Crystal record: K2CaFeF7 (Imma)

The starting structure is that of Na2MgVF7 (Imma), with V replaced by Fe, Na replaced by K, and Mg replaced by Ca.

VASP relaxed the atoms and the lattice in PBE+U, with PBE PAW potentials (F, K_sv, Ca_pv, Fe_pv), a 520 eV cutoff, Gaussian smearing of 0.05 eV, U = 5.3 eV on Fe d and 4×4×4 k-points along the computed cell's own vectors. r2SCAN was run once at that geometry, with no U, from the same starting spins. The spins are collinear and spin–orbit coupling is left out, so no moment has an orbital part. An atom's moment is the part within a sphere round it, so the atoms' moments needn't add up to the cell's. In a test, such moments on V to Ni lay typically 0.2 to 0.4 μB from measured ordered moments. In a test, a search of spin orders like the one below ended with antiparallel spins for three in four known antiferromagnets, and with parallel ones for seven in eight ferromagnets.

Computing times, on virtual CPUs of a shared Intel Xeon server
Method | k-points | Work | Runs | Total CPU time
PBE+U (VASP) | 4×4×4 | 1 cell of 22 atoms, relaxed | 3 | 2.6 h
r2SCAN (VASP) | 4×4×4 | 1 cell of 22 atoms, fixed geometry | 1 | 2.2 h
A total includes any relaxation, mostly from another method's geometry, and further runs for band edges, spin states, other properties or references, whose cells and meshes can differ.

The PBE+U formation energy is against the pure elements, each relaxed by the same method but with no U on Fe. It includes the fitted corrections of Wang et al. (2021) that the Materials Project uses: −0.462 eV for each F and −2.256 eV for each Fe. In a test on known compounds, such values lay typically 0.05 eV per atom from measured enthalpies, and over 0.18 in one case of ten. It doesn't show whether the crystal is stable against other compounds.

The crystal is orthorhombic (Imma). Its 22-atom cell in fractional coordinates:
a, b, c = 8.029, 8.029, 8.029 Å; α, β, γ = 120.65°, 91.41°, 117.74°
F 0.7917 0.7088 0.0829
F 0.1259 0.7088 0.4171
F 0.5426 0.6121 0.2891
F 0.8229 0.2534 0.2109
F 0.8229 0.6121 0.5695
F 0.5426 0.2534 0.9305
F 0.4574 0.7466 0.0695
F 0.1771 0.3879 0.4305
F 0.1771 0.7466 0.7891
F 0.4574 0.3879 0.7109
F 0.6278 0.8778 0.75
F 0.2083 0.2912 0.9171
F 0.8741 0.2912 0.5829
F 0.3722 0.1222 0.25
K 0 0 0
K 0.5 0 0.5
K 0 0.5 0
K 0 0 0.5
Ca 0.5 0 0
Ca 0.5 0.5 0.5
Fe 0.5 0.5 0
Fe 0 0.5 0.5

Spin moments in μB, in the same order of atoms:
PBE+U: 0.08 0.08 0.07 0.07 0.07 0.07 0.07 0.07 0.07 0.07 0.00 0.08 0.08 0.00 0.00 0.00 0.00 0.00 0.02 0.02 4.44 4.44
r2SCAN: 0.10 0.10 0.09 0.09 0.09 0.09 0.09 0.09 0.09 0.09 0.00 0.10 0.10 0.00 0.00 0.00 0.00 0.00 0.02 0.02 4.30 4.30

Property | Method and value
Net spin moment of the 22-atom cell | PBE+U gives 10.00 μB, r2SCAN gives 10.00 μB
Formation energy | PBE+U gives −3.293 eV/atom
Volume | PBE+U gives 16.82 Å³ per atom

In PBE+U the state given has parallel spins, and a gap at the computed k-points. Its spins started with sizes of 5 μB on Fe. The crystal was first relaxed from a start with parallel spins, and one other pattern of signs was then tried at that geometry. The first state is the one given. The other had antiparallel spins that cancel, and lay within 1 meV per atom of Fe of it, above or below. So small a difference leaves the true order open. The relaxation kept the symmetry of the atoms and their starting spins. Any distortions of under 0.02 Å were then averaged out.